Monoclinic HgZn7SeTe7 from first principles

The starting structure is that of ZnTe (P6_3mc), with 1/8 of the Zn replaced by Hg and 1/8 of the Te replaced by Se in one ordered arrangement.

How was it computed?
r2SCAN: meta-GGA DFT (VASP), gave the structure
HSE06@PBE: hybrid DFT (GPAW), at the r2SCAN geometry
PBE: plane-wave DFT (VASP), relaxed for itself

Computing times, on virtual CPUs of a shared server
Method | k-points | One run
r2SCAN (VASP) | 3×6×2 | not given
r2SCAN (GPAW) | 3×6×2 | 10 min on 8 CPUs
PBE (VASP) | 3×6×2 | not given
rSCAN (GPAW) | 3×6×2 | 9.1 min on 8 CPUs
HSE06@PBE (GPAW) | 2×3×1 | 3.2 min on 4 CPUs
One run is the wall time to compute the 16-atom cell from scratch, at fixed geometry with those k-points, plus any analysis of its bands, orbitals and charges, which differs between methods.

Spin-orbit coupling is left out of the properties listed below, though the crystal holds Hg and Te.

Where are the atoms?
The crystal is monoclinic (Pm). Its primitive cell in POSCAR format:
HgZn7SeTe7
1.0
-0.0057 7.4781 0
0 0 4.3144
14.1987 0.001 0
Zn Se Te Hg
7 1 7 1
Direct
0.3192 0.5 0.9958
0.1686 0 0.2499
0.3311 0.5 0.5013
0.1658 0 0.7631
0.8502 0 0.0001
0.6642 0.5 0.2471
0.8365 0 0.4947
0.1668 0 0.9388
0.3297 0.5 0.1832
0.1704 0 0.4351
0.3133 0.5 0.689
0.8364 0 0.1874
0.6639 0.5 0.4353
0.8525 0 0.6798
0.6677 0.5 0.9479
0.6638 0.5 0.7518

What is known of its stability?
At 0 K, the machine-learned potential PET-OMat-S finds no imaginary vibration in a supercell of 32 atoms.

What does the calculation predict?
Property | Method and value
Band gap (eV) | r2SCAN gives 1.00, HSE06@PBE gives 1.31, PBE gives 0.44
Formation energy (eV/atom) | r2SCAN gives −0.524, PBE gives −0.427
Volume per atom (Å³) | r2SCAN gives 28.63, PBE gives 29.62
Harmonic-mean electron mass (m_e) | r2SCAN gives 0.127, PBE gives 0.066
Harmonic-mean hole mass (m_e) | r2SCAN gives 0.27, PBE gives 0.18

In r2SCAN the gap is direct; the valence edge is mainly Te p; the conduction edge is mainly Zn s and Te s.